Relaxed structures: Y5SbP4

Shear strain was applied to Y5SbP4 between [010] and [001]. The strain is the decrease of the right angle between them, in hundredths of a radian. Indices refer to the conventional cell of the ordered crystal (Immm). On the cubic axes of the simpler crystal in which Sb and P aren't told apart, [001] is of the type <110> and [010] is of the type <100>. Only the atoms relaxed in the strained cells.

Y5SbP4 (Immm), +2.25% shear strain between [010] and [001], relaxed in r2SCAN:
{"group": "C2/m", "cell": {"a": 21.207, "b": 4.07, "c": 5.818, "beta": 104.63}, "sites": [["P", "4i", 0.1013, 0.5, 0.1019], ["P", "4i", 0.2036, 0, 0.7037], ["Sb", "2c", 0, 0, 0.5], ["Y", "2a", 0, 0, 0], ["Y", "4i", 0.1097, 0.5, 0.6114], ["Y", "4i", 0.1985, 0, 0.1983]]}

Y5SbP4 (Immm), +2.25% shear strain between [010] and [001], relaxed in PBEsol:
{"group": "C2/m", "cell": {"a": 20.938, "b": 4.006, "c": 5.734, "beta": 104.6}, "sites": [["P", "4i", 0.1008, 0.5, 0.1019], ["P", "4i", 0.2039, 0, 0.704], ["Sb", "2c", 0, 0, 0.5], ["Y", "2a", 0, 0, 0], ["Y", "4i", 0.1102, 0.5, 0.612], ["Y", "4i", 0.1984, 0, 0.1983]]}

Y5SbP4 (Immm), +2.25% shear strain between [010] and [001], relaxed in HSE06:
{"group": "C2/m", "cell": {"a": 21.149, "b": 4.058, "c": 5.803, "beta": 104.63}, "sites": [["P", "4i", 0.1012, 0.5, 0.1019], ["P", "4i", 0.2037, 0, 0.7038], ["Sb", "2c", 0, 0, 0.5], ["Y", "2a", 0, 0, 0], ["Y", "4i", 0.1098, 0.5, 0.6116], ["Y", "4i", 0.1984, 0, 0.1981]]}

Y5SbP4 (Immm), +4.5% shear strain between [010] and [001], relaxed in r2SCAN:
{"group": "C2/m", "cell": {"a": 21.084, "b": 4.07, "c": 5.82, "beta": 103.43}, "sites": [["P", "4i", 0.1012, 0.5, 0.1025], ["P", "4i", 0.2037, 0, 0.7038], ["Sb", "2c", 0, 0, 0.5], ["Y", "2a", 0, 0, 0], ["Y", "4i", 0.1098, 0.5, 0.6132], ["Y", "4i", 0.1984, 0, 0.198]]}

Y5SbP4 (Immm), +4.5% shear strain between [010] and [001], relaxed in PBEsol:
{"group": "C2/m", "cell": {"a": 20.817, "b": 4.006, "c": 5.735, "beta": 103.4}, "sites": [["P", "4i", 0.1008, 0.5, 0.103], ["P", "4i", 0.2039, 0, 0.7042], ["Sb", "2c", 0, 0, 0.5], ["Y", "2a", 0, 0, 0], ["Y", "4i", 0.1103, 0.5, 0.6139], ["Y", "4i", 0.1984, 0, 0.1982]]}

Y5SbP4 (Immm), +4.5% shear strain between [010] and [001], relaxed in HSE06:
{"group": "C2/m", "cell": {"a": 21.026, "b": 4.058, "c": 5.804, "beta": 103.43}, "sites": [["P", "4i", 0.1012, 0.5, 0.1026], ["P", "4i", 0.2038, 0, 0.7039], ["Sb", "2c", 0, 0, 0.5], ["Y", "2a", 0, 0, 0], ["Y", "4i", 0.1099, 0.5, 0.6134], ["Y", "4i", 0.1983, 0, 0.1978]]}

Y5SbP4 (Immm), +6.75% shear strain between [010] and [001], relaxed in r2SCAN:
{"group": "C2/m", "cell": {"a": 20.963, "b": 4.07, "c": 5.821, "beta": 102.22}, "sites": [["P", "4i", 0.1012, 0.5, 0.1031], ["P", "4i", 0.2037, 0, 0.704], ["Sb", "2c", 0, 0, 0.5], ["Y", "2a", 0, 0, 0], ["Y", "4i", 0.1099, 0.5, 0.6149], ["Y", "4i", 0.1984, 0, 0.1977]]}

Y5SbP4 (Immm), +6.75% shear strain between [010] and [001], relaxed in PBEsol:
{"group": "C2/m", "cell": {"a": 20.698, "b": 4.006, "c": 5.737, "beta": 102.19}, "sites": [["P", "4i", 0.1007, 0.5, 0.104], ["P", "4i", 0.204, 0, 0.7043], ["Sb", "2c", 0, 0, 0.5], ["Y", "2a", 0, 0, 0], ["Y", "4i", 0.1104, 0.5, 0.6158], ["Y", "4i", 0.1983, 0, 0.1979]]}

Y5SbP4 (Immm), +6.75% shear strain between [010] and [001], relaxed in HSE06:
{"group": "C2/m", "cell": {"a": 20.905, "b": 4.058, "c": 5.805, "beta": 102.22}, "sites": [["P", "4i", 0.1012, 0.5, 0.1032], ["P", "4i", 0.2039, 0, 0.704], ["Sb", "2c", 0, 0, 0.5], ["Y", "2a", 0, 0, 0], ["Y", "4i", 0.11, 0.5, 0.6153], ["Y", "4i", 0.1982, 0, 0.1975]]}
